Monoclinic Cs2Rb2AuI2Cl from first principles

This crystal was modelled from Rb4AuI2Cl (P2/m) by replacing 50% of the Rb by Cs in an ordered pattern.

Method
r2SCAN: meta-GGA DFT (our DFT code), gave the structure
HSE06: hybrid DFT (Quantum ESPRESSO), at the r2SCAN geometry
PBEsol: plane-wave DFT (our DFT code), relaxed for itself

Computing times, on virtual CPUs of a shared AMD EPYC server
Method | k-points | One run
r2SCAN (our DFT code) | 3×5×3 | 1.9 min on 1 CPU
PBEsol (our DFT code) | 3×5×3 | 42 s on 1 CPU
r2SCAN+D4 (our DFT code) | 3×5×3 | 53 s on 1 CPU
MGGAC (VASP) | 3×5×3 | not given
DSH (our DFT code) | 2×3×2 | 2.2 min on 1 CPU
HSE06 (Quantum ESPRESSO) | 2×3×2 | not given
One run is the wall time to compute the 8-atom cell from scratch, at fixed geometry with those k-points, plus any analysis of its bands, orbitals and charges, which differs between methods. One run of DSH (our DFT code) leaves out the run for its permittivity.

The HSE06 k-mesh misses a band edge, which was reached by a step of 0.13 eV along the r2SCAN bands. Spin-orbit coupling is left out of the properties listed below, though the crystal holds I. The formation energy's elemental references include the I2 molecule.

Properties
Property | r2SCAN | HSE06 | PBEsol
Band gap (eV) | 3.68 | 3.99 | 3.30
Formation energy (eV/atom) | −1.544 | n/a | −1.342
Volume per atom (Å³) | 48.50 | n/a | 46.11
Bulk modulus (GPa) | n/a | n/a | 11
Mean electronic permittivity | 2.78 | n/a | 3.03
Shear modulus (GPa) | n/a | n/a | 5

In r2SCAN the gap is indirect. The hybrid DSH in our DFT code disagrees on the band gap, giving 5.04 eV.

Stability
At 0 K, r2SCAN finds a vibration that is very soft or unstable. Its r2SCAN energy of mixing from Rb4AuI2Cl and Cs4AuI2Cl in the P2/m structure is +11 meV/atom.

Structure
The crystal is monoclinic (P2/m). Its primitive cell in POSCAR format:
Cs2Rb2AuI2Cl
1.0
8.9298 0 0.0042
0 5.1474 0
-2.9691 0 8.4402
Cl Rb Cs I Au
1 2 2 2 1
Direct
0 0.5 0.5
0.23 0 0.7361
0.77 0 0.2639
0.2247 0.5 0.2474
0.7753 0.5 0.7526
0.5 0.5 0
0.5 0 0.5
0 0 0